Crystal record: Fe7Pt2Pd5 (P4/mmm)

Fe7Pt2Pd5 was derived from Fe7Pt2Ni5 (P4/mmm; itself made from NiFe by substitution) by replacing Ni by Pd.

How was it computed?
Structure relaxed by PBEsol in the program GPAW. Also run on that structure: r2SCAN (VASP) and TASK (VASP). Relaxed separately: the machine-learned potential PET-OMat-S.

Computing times, on virtual CPUs of a shared Intel Xeon server
Method | k-points | One run
PBEsol (GPAW) | 12×12×1 | 6.3 min on 8 CPUs
r2SCAN (VASP) | 12×12×1 | not given
TASK (VASP) | 12×12×1 | not given
PET-OMat-S | n/a | under 1 s on 1 CPU
PBEsol+DMFT (w2dynamics) | 14×14×2 | not given
One run is the wall time to compute the 14-atom cell from scratch, at fixed geometry with those k-points, plus any analysis of its bands, orbitals and charges, which differs between methods. DMFT's k-points and times are for primitive cells, which can have fewer atoms, and one run covers its bands and all the iterations of its loop.

TASK is a meta-GGA for band gaps, whose exchange depends strongly on the kinetic energy density, with LDA correlation. The density of states is a broadened average over interpolated bands, and can be 20% or more from the value at the Fermi level itself. The spins were started parallel, and another order may lie lower.

Where are the atoms?
The crystal is tetragonal, P4/mmm (No. 123), with a = 2.680 Å, c = 26.004 Å. Its sites are Fe 2g (0, 0, 0.2139), 2g (0, 0, 0.0712), 2g (0, 0, 0.3573), 1b (0, 0, 1/2); Pd 2h (1/2, 1/2, 0.1424), 1c (1/2, 1/2, 0), 2h (1/2, 1/2, 0.4289); Pt 2h (1/2, 1/2, 0.2856).

What is known of its stability?
At 0 K, PET-OMat-S finds no imaginary vibration at the zone centre.

What does the calculation predict?
Formation energy (eV/atom): PBEsol gives −0.085, PET-OMat-S gives −0.112
Spin moment per atom (μB): PBEsol gives 1.63, r2SCAN gives 1.73, TASK gives 1.80
Volume per atom (Å³): PBEsol gives 13.34, PET-OMat-S gives 13.85
Bulk modulus (GPa): PET-OMat-S gives 152
Density of states within 0.4 eV of E_F (states/eV per atom): PBEsol gives 0.74, r2SCAN gives 0.61, TASK gives 0.60

It has no band gap in PBEsol, and the states at the Fermi level are mainly Fe d. The force field EAM has no result, as it relaxes the parent to another structure. Dynamical mean-field theory (PBEsol+DMFT in w2dynamics; U = 6.6 eV and J = 0.82 eV on Fe d; U = 5.1 eV and J = 0.7 eV on Pd d) describes the paramagnet at 600 K. Such results depend on U and J. The paramagnet is a bad metal, in which d electrons of Fe scatter too strongly to form quasiparticles, so it has no mass enhancement. It has unscreened d moments of up to 2.8 μB.